Relaxed structures: Mn2CuAs2O8

Films of Mn2CuAs2O8 with (001) faces were cut to different thicknesses. Each has the bulk's composition, and bare surfaces. Indices refer to the conventional cell of the ordered crystal (P-1). The in-plane lattice was held at the bulk's, and all atoms relaxed.

Mn2CuAs2O8 (P-1), spin-polarized, relaxed in PBEsol:
{"group": "P-1", "cell": {"a": 5.174, "b": 5.433, "c": 6.551, "alpha": 70.64, "beta": 87.22, "gamma": 69.47}, "sites": [["As", "2i", 0.3594, 0.3609, 0.7747], ["Cu", "1a", 0, 0, 0], ["Mn", "2i", 0.2787, 0.2375, 0.3059], ["O", "2i", 0.1225, 0.6766, 0.6459], ["O", "2i", 0.2333, 0.2034, 0.0141], ["O", "2i", 0.3304, 0.6164, 0.1716], ["O", "2i", 0.4075, 0.1488, 0.6188]]}

The (001) surface of Mn2CuAs2O8 (P-1), 6.2 Å film, spin-polarized, relaxed in r2SCAN:
13
Lattice="5.4469 0.0046 0 -1.821 4.7552 0 0 0 17.705" pbc="T T F"
O 0.871 2.98 6.459
O 3.33 4.356 6.503
Mn -0.383 1.545 7.063
As 2.27 3.332 7.289
O 3.102 1.884 7.739
O 1.906 4.164 8.767
Cu 2.173 0.478 8.852
O 0.618 1.548 8.938
O -0.578 3.828 9.966
As 0.254 2.379 10.416
Mn 2.907 4.167 10.641
O 4.641 1.36 11.202
O 1.653 2.731 11.245

The (001) surface of Mn2CuAs2O8 (P-1), 6.2 Å film, spin-polarized, relaxed in PBEsol:
13
Lattice="5.4302 0.0033 0 -1.8166 4.8442 0 0 0 17.705" pbc="T T F"
O 0.848 3.057 6.482
O 3.208 4.615 6.497
Mn -0.354 1.646 7.099
As 2.27 3.461 7.297
O 3.185 2.029 7.671
O 1.879 4.239 8.822
Cu 2.166 0.487 8.852
O 0.635 1.579 8.883
O -0.67 3.788 10.034
As 0.245 2.356 10.408
Mn 2.869 4.171 10.606
O 4.737 1.205 11.207
O 1.667 2.761 11.223

The (001) surface of Mn2CuAs2O8 (P-1), 12.3 Å film, spin-polarized, relaxed in r2SCAN:
26
Lattice="5.4469 0.0046 0 -1.821 4.7552 0 0 0 23.8724" pbc="T T F"
O 0.791 2.94 6.379
O 3.238 4.293 6.456
Mn -0.481 1.498 6.913
As 2.178 3.269 7.244
O 3.014 1.809 7.651
O 1.798 4.057 8.74
Cu 2.078 0.412 8.754
O 0.505 1.483 8.793
O -0.738 3.78 9.781
As 0.004 2.299 10.215
Mn 2.761 4.075 10.691
O 4.307 1.339 10.951
O 1.364 2.565 11.175
O 3.333 3.625 12.698
O 2.21 0.095 12.921
Mn 1.935 2.115 13.181
As -0.754 3.887 13.658
O -0.012 2.405 14.091
Cu 4.439 1.022 15.118
O 2.899 2.133 15.132
O -1.255 4.703 15.08
O 1.682 4.381 16.221
As 2.519 2.92 16.628
Mn -0.27 4.687 16.96
O 1.458 1.897 17.416
O 3.905 3.25 17.494

The (001) surface of Mn2CuAs2O8 (P-1), 12.3 Å film, spin-polarized, relaxed in PBEsol:
26
Lattice="5.4302 0.0033 0 -1.8166 4.8442 0 0 0 23.8724" pbc="T T F"
O 0.885 3.115 6.545
O 3.263 4.594 6.573
Mn -0.317 1.653 7.038
As 2.324 3.441 7.364
O 3.22 1.995 7.67
Cu 2.189 0.44 8.853
O 0.642 1.534 8.869
O 1.913 4.172 8.927
O -0.778 3.724 9.908
As 0.042 2.27 10.303
Mn 2.804 4.067 10.681
O 4.472 1.175 11.087
O 1.412 2.679 11.28
O 3.269 3.624 12.593
O 2.025 0.285 12.785
Mn 1.877 2.237 13.192
As -0.792 4.03 13.569
O 0.029 2.577 13.964
O 2.768 2.132 14.945
Cu 4.308 1.02 15.019
O -1.392 4.766 15.003
O 1.461 4.309 16.203
As 2.357 2.863 16.509
Mn -0.432 4.647 16.834
O 1.417 1.709 17.3
O 3.796 3.189 17.327

The (001) surface of Mn2CuAs2O8 (P-1), 18.5 Å film, spin-polarized, relaxed in r2SCAN:
39
Lattice="5.4469 0.0046 0 -1.821 4.7552 0 0 0 30.0398" pbc="T T F"
O 0.665 2.896 6.294
O 3.113 4.244 6.366
Mn 4.841 1.455 6.821
As 2.053 3.223 7.158
O 2.89 1.761 7.562
Cu 1.957 0.365 8.664
O 0.379 1.431 8.7
O 1.678 4.01 8.655
O -0.856 3.733 9.695
As -0.114 2.252 10.122
Mn 2.65 4.031 10.614
O 4.193 1.295 10.868
O 1.256 2.511 11.071
O 3.223 3.575 12.622
O 2.093 0.025 12.845
Mn 1.828 2.044 13.057
As -0.864 3.817 13.596
O -0.115 2.327 13.994
Cu 4.345 0.956 15.02
O 2.783 2.063 15.001
O -1.361 4.6 15.038
O 1.538 4.336 16.046
As 2.286 2.846 16.444
Mn -0.406 4.619 16.983
O 1.15 1.883 17.194
O 3.646 3.093 17.418
O 0.166 4.152 18.969
O 4.497 0.618 19.172
Mn 4.219 2.637 19.426
As 1.536 4.412 19.918
O 2.278 2.93 20.345
O 2.864 0.477 21.339
Cu 1.286 1.543 21.376
O -0.255 2.653 21.385
O 0.353 0.147 22.478
As -0.631 3.441 22.882
Mn 3.849 0.458 23.219
O 3.756 2.424 23.674
O 0.757 3.768 23.746

The (001) surface of Mn2CuAs2O8 (P-1), 18.5 Å film, spin-polarized, relaxed in PBEsol:
39
Lattice="5.4302 0.0033 0 -1.8166 4.8442 0 0 0 30.0398" pbc="T T F"
O 0.894 3.119 6.543
O 3.266 4.604 6.568
Mn -0.311 1.66 7.031
As 2.33 3.451 7.366
O 3.231 2.006 7.67
Cu 2.206 0.455 8.847
O 0.646 1.534 8.861
O 1.923 4.177 8.929
O -0.751 3.738 9.929
As 0.061 2.276 10.298
Mn 2.823 4.081 10.695
O 4.489 1.191 11.095
O 1.45 2.651 11.261
O 3.265 3.64 12.651
O 2.042 0.225 12.852
Mn 1.897 2.188 13.157
As -0.777 3.967 13.625
O 0.033 2.495 13.971
O 2.779 2.103 14.94
Cu 4.331 0.973 15.02
O -1.362 4.684 15.1
O 1.384 4.291 16.069
As 2.193 2.82 16.415
Mn -0.48 4.599 16.883
O 1.19 1.717 17.187
O 3.581 3.151 17.388
O -0.034 4.136 18.779
O 4.174 0.755 18.945
Mn 4.024 2.709 19.345
As 1.355 4.51 19.742
O 2.167 3.049 20.111
O -0.507 2.61 21.111
O 2.587 0.409 21.179
Cu 1.027 1.488 21.193
O 3.615 4.785 22.37
As -0.913 3.336 22.674
Mn 3.544 0.282 23.009
O 3.58 2.187 23.471
O 0.522 3.668 23.497
